Relaxed structures: Sc2O2Se

One point defect at a time was put into Sc2O2Se: Se vacancy; Sc vacancy. The perfect cell has 45 atoms. Its lattice was held, and the atoms relaxed.

A neutral Se vacancy in Sc2O2Se (I4/mmm), 45-atom cell, relaxed in PBE:
{"group": "I4/mmm", "cell": {"a": 10.886, "c": 11.4}, "sites": [["O", "4d", 0, 0.5, 0.25], ["O", "16k", 0.1662, 0.3338, 0.25], ["O", "16n", 0, 0.1643, 0.2499], ["Sc", "4e", 0, 0, 0.343], ["Sc", "16m", 0.1677, 0.1677, 0.1611], ["Sc", "16n", 0, 0.3288, 0.3368], ["Se", "8h", 0.1656, 0.1656, 0.5], ["Se", "8i", 0, 0.284, 0]]}

A neutral Sc vacancy in Sc2O2Se (I4/mmm), 45-atom cell, spin-polarized, relaxed in PBE:
{"group": "I4mm", "cell": {"a": 10.886, "c": 11.4}, "sites": [["O", "4b", 0, 0.5, 0.2482], ["O", "8d", 0, 0.1643, 0.7457], ["O", "8d", 0, 0.177, 0.2441], ["O", "16e", 0.1635, 0.3306, 0.753], ["Sc", "2a", 0, 0, 0.6577], ["Sc", "8c", 0.1631, 0.1631, 0.1693], ["Sc", "8c", 0.1658, 0.1658, 0.837], ["Sc", "8d", 0, 0.3301, 0.3358], ["Sc", "8d", 0, 0.3341, 0.6632], ["Se", "2a", 0, 0, 0.9983], ["Se", "8c", 0.1808, 0.1808, 0.5015], ["Se", "8d", 0, 0.3387, 0.9995]]}
